Crystal record: NbFe2B4 (Immm)

This crystal was built from TaMn2B4 (Immm) by replacing Mn by Fe, then replacing Ta by Nb.

How was it computed?
VASP relaxed the cell in PBEsol, with PBE PAW potentials (B, Fe, Nb_sv), a 520 eV cutoff, Gaussian smearing of 0.1 eV. That geometry also served for r2SCAN (VASP). A copy was also relaxed with the machine-learned potential SevenNet-0.

Computing times, on virtual CPUs of a shared AMD EPYC server
Method | k-points | One run
PBEsol (VASP) | 13×13×13 | not given
r2SCAN (VASP) | 13×13×13 | not given
SevenNet-0 | n/a | under 1 s on 1 CPU
PBEsol+DMFT (w2dynamics) | 12×12×12 | 36 min on 8 CPUs
One run is the wall time to compute the 7-atom cell from scratch, at fixed geometry with those k-points, plus any analysis of its bands, orbitals and charges, which differs between methods. DMFT's k-points and times are for primitive cells, which can have fewer atoms, and one run covers its bands and all the iterations of its loop.

The density of states is a broadened average over interpolated bands, and can be 20% or more from the value at the Fermi level itself. Bulk NbFe2B4 was computed with parallel spins. At its relaxed geometry under PBEsol, the lower of two antiparallel starts ends within 15 meV per magnetic atom, so the true order is left open.

Where are the atoms?
data_NbFe2B4
_symmetry_space_group_name_H-M 'Immm'
_symmetry_Int_Tables_number 71
_cell_length_a 2.99
_cell_length_b 3.131
_cell_length_c 12.535
_cell_angle_alpha 90
_cell_angle_beta 90
_cell_angle_gamma 90
loop_
_atom_site_label
_atom_site_fract_x
_atom_site_fract_y
_atom_site_fract_z
B1 0 0 0.4252
B2 0 0.5 0.1517
Fe1 0.5 0 0.186
Nb1 0 0 0

What is known of its stability?
At 0 K, SevenNet-0 finds no imaginary vibration in a supercell of 28 atoms.

What does the calculation predict?
Property | PBEsol | SevenNet-0 | r2SCAN
Formation energy (eV/atom) | −0.588 | −0.522 | n/a
Spin moment per atom (μB) | 0.28 | n/a | 0.37
Volume per atom (Å³) | 8.38 | 8.82 | n/a
Bulk modulus (GPa) | n/a | 259 | n/a
Density of states at E_F (states/eV per atom) | 0.61 | n/a | 0.40

It has no band gap in PBEsol, and the states at the Fermi level are mainly Fe d. Dynamical mean-field theory (PBEsol+DMFT in w2dynamics; U = 6.6 eV and J = 0.82 eV on Fe d; U = 3 eV and J = 0.48 eV on Nb d) describes the paramagnet at 600 K. Such results depend on U and J. The paramagnet is a metal whose quasiparticles are damped, so its mass enhancement is rough. It has a mass enhancement of 2.1 and unscreened d moments of up to 0.8 μB.